Relaxed structures: InP

The crystal structure of InP was changed from R-3m to wurtzite, WC type or zinc blende. The composition was held, and the atoms and the lattice relaxed within each structure's symmetry.

InP (P-6m2), unstable to distortion according to a learned potential, relaxed in PBE (GPAW):
{"group": "P-6m2", "cell": {"a": 3.846, "c": 3.428}, "sites": [["In", "1a", 0, 0, 0], ["P", "1d", "1/3", "2/3", 0.5]]}
